Relaxed structures: Ge3Si3C2

The amount of B in Ge3Si3C2 was varied, by putting it in place of one Ge atom (site 5 of 6) in cells of 32 and 16 atoms. In each cell the atoms and the lattice relaxed.

Ge3Si3C2 (Pmm2), relaxed in PBEsol (VASP):
{"group": "Pmm2", "cell": {"a": 3.414, "b": 3.567, "c": 20.389}, "sites": [["C", "1b", 0, 0.5, 0.9125], ["C", "1c", 0.5, 0, 0.3151], ["C", "1c", 0.5, 0, 0.5701], ["C", "1c", 0.5, 0, 0.8204], ["Ge", "1a", 0, 0, 0.9653], ["Ge", "1b", 0, 0.5, 0.1941], ["Ge", "1b", 0, 0.5, 0.4499], ["Ge", "1d", 0.5, 0.5, 0.1132], ["Ge", "1d", 0.5, 0.5, 0.3674], ["Ge", "1d", 0.5, 0.5, 0.6234], ["Si", "1a", 0, 0, 0.2672], ["Si", "1a", 0, 0, 0.5224], ["Si", "1a", 0, 0, 0.7703], ["Si", "1b", 0, 0.5, 0.7001], ["Si", "1c", 0.5, 0, 0.0427], ["Si", "1d", 0.5, 0.5, 0.8659]]}

B substituting for Ge (site 5 of 6) in Ge3Si3C2 (Pmm2), 8.33% B, relaxed in PBEsol (VASP):
32
Lattice="-3.4906 3.4166 0 3.4906 3.4166 0 0 -3.4166 -20.1071" pbc="T T T"
Ge -0.041 0 -19.552
Ge 0.041 3.417 -19.552
C 1.745 0 -18.468
C -1.745 0 -18.417
Si -1.745 1.713 -17.497
Si 1.745 1.704 -17.497
C 0 -1.708 -16.541
C 0 1.708 -16.541
Si -0.006 0 -15.527
Si 0.006 3.417 -15.527
Si -1.745 0 -14.057
Si 1.745 0 -14.071
Ge -1.745 1.714 -12.508
Ge 1.745 1.703 -12.508
C 0 -1.708 -11.397
C 0 1.708 -11.397
Si -0.013 0 -10.413
Si 0.013 3.417 -10.413
Ge -1.745 3.417 -8.937
Ge 1.745 3.417 -8.884
Ge -1.745 1.742 -7.26
Ge 1.745 1.674 -7.26
C 0 1.708 -6.173
C 0 5.125 -6.173
Si -0.14 0 -5.157
Si 0.14 3.417 -5.157
B 1.745 3.417 -3.962
Ge -1.745 3.417 -3.826
Ge -1.745 1.473 -2.543
Ge 1.745 1.944 -2.543
Si 0 1.708 -1.031
Si 0 5.125 -1.031

B substituting for Ge (site 5 of 6) in Ge3Si3C2 (Pmm2), 16.7% B, relaxed in PBEsol (VASP):
16
Lattice="0 -3.3703 0 -3.3943 0 0 0 0 -20.218" pbc="T T T"
Ge 0 0 -19.752
C -1.697 0 -18.614
Si -1.697 -1.685 -17.651
C 0 -1.685 -16.657
Si 0 0 -15.646
Si -1.697 0 -14.14
Ge -1.697 -1.685 -12.556
C 0 -1.685 -11.422
Si 0 0 -10.437
Ge -1.697 0 -8.837
Ge -1.697 -1.685 -7.134
C 0 -1.685 -6.081
Si 0 0 -5.008
B -1.697 0 -3.93
Ge -1.697 -1.685 -2.825
Si 0 -1.685 -1.161
